Relaxed structures: ScZrRuCo

Films of ScZrRuCo with (110) faces were cut to different thicknesses. Each has the bulk's composition, and bare surfaces. The in-plane lattice was held at the bulk's, and all atoms relaxed.

The (110) surface of ScZrRuCo (P4mm), 4.5 Å film, spin-polarized, relaxed in PBEsol:
8
Lattice="6.2568 0 0 0 4.494 0 0 0 15.2471" pbc="T T F"
Zr 3.107 2.247 6.464
Sc 6.231 2.247 6.492
Ru 4.618 0 6.691
Co 1.606 0 6.846
Co 1.606 2.247 8.401
Ru 4.618 2.247 8.556
Zr 3.107 0 8.783
Sc 6.231 0 8.755

The (110) surface of ScZrRuCo (P4mm), 6.7 Å film, spin-polarized, relaxed in PBEsol:
12
Lattice="6.2568 0 0 0 4.494 0 0 0 17.4942" pbc="T T F"
Zr 3.106 2.247 6.498
Sc 6.248 2.247 6.476
Ru 4.629 0 6.622
Co 1.587 0 6.709
Zr 3.062 0 8.747
Sc 6.254 0 8.747
Co 1.58 2.247 8.747
Ru 4.654 2.247 8.747
Co 1.587 0 10.786
Ru 4.629 0 10.873
Zr 3.106 2.247 10.996
Sc 6.248 2.247 11.018

The (110) surface of ScZrRuCo (P4mm), 9.0 Å film, spin-polarized, relaxed in PBEsol:
16
Lattice="6.2568 0 0 0 4.494 0 0 0 19.7413" pbc="T T F"
Zr 3.096 2.247 6.482
Sc 6.249 2.247 6.487
Ru 4.625 0 6.65
Co 1.588 0 6.756
Zr 3.069 0 8.749
Co 1.584 2.247 8.661
Ru 4.656 2.247 8.721
Sc 0.003 0 8.75
Ru 4.656 0 11.02
Sc 0.003 2.247 10.991
Zr 3.069 2.247 10.993
Co 1.584 0 11.08
Co 1.588 2.247 12.985
Ru 4.625 2.247 13.091
Zr 3.096 0 13.259
Sc 6.249 0 13.254
